Crystal record: TiRuPdPt (Pmmm)

This crystal was built from TiRuIrPt (Pmmm) by replacing Ir by Pd.

How was it computed?
r2SCAN: meta-GGA DFT (our DFT code), gave the structure
PBEsol: plane-wave DFT (our DFT code), relaxed for itself

Computing times, on virtual CPUs of a shared AMD EPYC server
Method | k-points | One run
r2SCAN (our DFT code) | 10×10×10 | 67 s on 1 CPU
PBEsol (our DFT code) | 10×10×10 | 44 s on 1 CPU
TPSS (VASP) | 10×10×10 | not given
HSE06 (our DFT code) | 8×8×8 | 61 s on 4 CPUs
One run is the wall time to compute the 4-atom cell from scratch, at fixed geometry with those k-points, plus any analysis of its bands, orbitals and charges, which differs between methods.

The plasma energy is the unscreened one, from the bands' slopes on the Fermi surface, which was sampled on a fine grid of its own, and not on the k-mesh. It is not the plasmon's energy, which is shifted by transitions between bands. Among metals that have been measured, Drude fits to optical data mostly come within 10% of such values for simple and noble metals. They are up to about 40% lower for transition metals and their compounds, and lower still for strongly correlated ones. The mean over directions is a root mean square. Spin-orbit coupling can matter with Pt: in tests on metals with 5d elements, it lowered the plasma energy by 5% typically and 17% at most. The resistivity is only the part that phonons cause in a perfect, ordered crystal, by the Boltzmann equation with harmonic phonons and no thermal expansion. In tests, half of 74 compounds measured 1.1 to 2 times r2SCAN's value, or 1.2 to 2.1 times PBEsol's, in part from their defects. A quarter measured more, carbides often several times as much, and a few about a third less than was computed. Spin-orbit coupling is left out, and can matter with Pt: in tests with Ta, W, Re, Ir and Pt, leaving it out put the resistivity 4 to 36% low. The mean over directions is the inverse of the mean conductivity, and is near a polycrystal's value.

Where are the atoms?
The crystal is orthorhombic (Pmmm). Its primitive cell in POSCAR format:
TiRuPdPt
1.0
3.8343 0 0
0 3.7967 0
0 0 3.9824
Ti Ru Pd Pt
1 1 1 1
Direct
0 0 0
0.5 0.5 0
0.5 0 0.5
0 0.5 0.5

What is known of its stability?
At 0 K, r2SCAN finds no imaginary vibration in a supercell of 192 atoms.

What does the calculation predict?
Method | Formation energy (eV/atom) | Volume per atom (Å³) | Resistivity from phonons at 300 K (mean over directions), in μΩ cm | Drude plasma energy (mean over directions), in eV
r2SCAN | −0.596 | 14.49 | 21.0 | 4.98
PBEsol | −0.582 | 14.24 | 19.2 | 5.01

It has no band gap in r2SCAN. It has none in HSE06 either.